Relaxed structures: Tl4ZrTe4

In Tl4ZrTe4, a fraction x of the Tl atoms was replaced by In. Every composition used one cell of 18 atoms with 8 of these sites, and the atoms and the lattice relaxed.

Tl4ZrTe4 (P-1), relaxed in r2SCAN (VASP):
{"group": "P-1", "cell": {"a": 4.351, "b": 7.811, "c": 9.955, "alpha": 95.19, "beta": 102.58, "gamma": 106.14}, "sites": [["Te", "2i", 0.119, 0.9468, 0.2911], ["Te", "2i", 0.3347, 0.7298, 0.9405], ["Tl", "2i", 0.1784, 0.7592, 0.5977], ["Tl", "2i", 0.4256, 0.6104, 0.2406], ["Zr", "1a", 0, 0, 0]]}

Tl4ZrTe4 (P-1), relaxed in PBEsol (GPAW):
{"group": "P-1", "cell": {"a": 4.257, "b": 7.503, "c": 9.683, "alpha": 94.68, "beta": 102.62, "gamma": 106.45}, "sites": [["Te", "2i", 0.1207, 0.9456, 0.2957], ["Te", "2i", 0.3305, 0.7203, 0.9418], ["Tl", "2i", 0.1725, 0.7497, 0.5959], ["Tl", "2i", 0.4255, 0.6019, 0.2489], ["Zr", "1a", 0, 0, 0]]}

Tl5In3Zr2Te8 (P1), relaxed in PBEsol (GPAW):
18
Lattice="-7.0671 2.11 0.1381 0.0001 8.4409 -0.0083 -1.4322 -2.101 -9.3143" pbc="T T T"
Zr -8.494 8.436 -9.175
Te -3.365 0.024 -8.767
Te -3.382 4.21 -8.777
In -5.432 2.08 -6.939
Tl -5.303 6.37 -6.895
Te -7.643 4.22 -6.435
Te -7.714 8.454 -6.416
Tl -2.706 0.073 -5.506
Tl -2.71 4.155 -5.53
Tl -5.769 4.189 -3.65
Tl -5.784 8.489 -3.634
Te -0.885 0.013 -2.752
Te -0.844 4.217 -2.781
In -3.09 6.314 -2.265
In -3.102 2.131 -2.234
Te -5.133 8.449 -0.453
Te -5.135 4.215 -0.433
Zr -7.068 6.342 0.117

Tl2In2ZrTe4 (P-1), relaxed in r2SCAN (VASP):
{"group": "P-1", "cell": {"a": 4.316, "b": 7.641, "c": 9.901, "alpha": 92.97, "beta": 102.51, "gamma": 106.4}, "sites": [["In", "2i", 0.4379, 0.6317, 0.2463], ["Te", "2i", 0.1176, 0.9444, 0.2942], ["Te", "2i", 0.3367, 0.7237, 0.9482], ["Tl", "2i", 0.1724, 0.7367, 0.6021], ["Zr", "1a", 0, 0, 0]]}

Tl2In2ZrTe4 (P-1), relaxed in PBEsol (GPAW):
{"group": "P-1", "cell": {"a": 4.207, "b": 7.352, "c": 9.645, "alpha": 79.65, "beta": 77.53, "gamma": 73.38}, "sites": [["In", "2i", 0.1827, 0.3876, 0.2474], ["Te", "2i", 0.1793, 0.9393, 0.7024], ["Te", "2i", 0.3848, 0.2867, 0.9446], ["Tl", "2i", 0.4321, 0.7328, 0.4017], ["Zr", "1a", 0, 0, 0]]}

TlIn3ZrTe4 (P-1), relaxed in PBEsol (GPAW):
{"group": "P-1", "cell": {"a": 7.309, "b": 8.363, "c": 9.559, "alpha": 102.57, "beta": 93.4, "gamma": 106.66}, "sites": [["In", "2i", 0.2511, 0.6583, 0.3979], ["In", "2i", 0.382, 0.5261, 0.7513], ["In", "2i", 0.3948, 0.0385, 0.7427], ["Te", "2i", 0.0479, 0.1813, 0.6965], ["Te", "2i", 0.063, 0.6922, 0.6995], ["Te", "2i", 0.2865, 0.5865, 0.0604], ["Te", "2i", 0.2917, 0.0868, 0.0507], ["Tl", "2i", 0.2896, 0.1843, 0.4057], ["Zr", "2i", 0.0004, 0.2476, 0.9994]]}

In4ZrTe4 (P-1), relaxed in r2SCAN (VASP):
{"group": "P-1", "cell": {"a": 4.303, "b": 7.567, "c": 9.75, "alpha": 94.13, "beta": 102.53, "gamma": 106.52}, "sites": [["In", "2i", 0.1788, 0.741, 0.607], ["In", "2i", 0.4371, 0.625, 0.2538], ["Te", "2i", 0.1231, 0.9529, 0.3], ["Te", "2i", 0.3338, 0.7198, 0.9457], ["Zr", "1a", 0, 0, 0]]}

In4ZrTe4 (P-1), relaxed in PBEsol (GPAW):
{"group": "P-1", "cell": {"a": 4.173, "b": 7.232, "c": 9.49, "alpha": 79.48, "beta": 77.45, "gamma": 73.25}, "sites": [["In", "2i", 0.1691, 0.3928, 0.2605], ["In", "2i", 0.4319, 0.7296, 0.3991], ["Te", "2i", 0.1812, 0.9483, 0.6945], ["Te", "2i", 0.3823, 0.2917, 0.9459], ["Zr", "1a", 0, 0, 0]]}
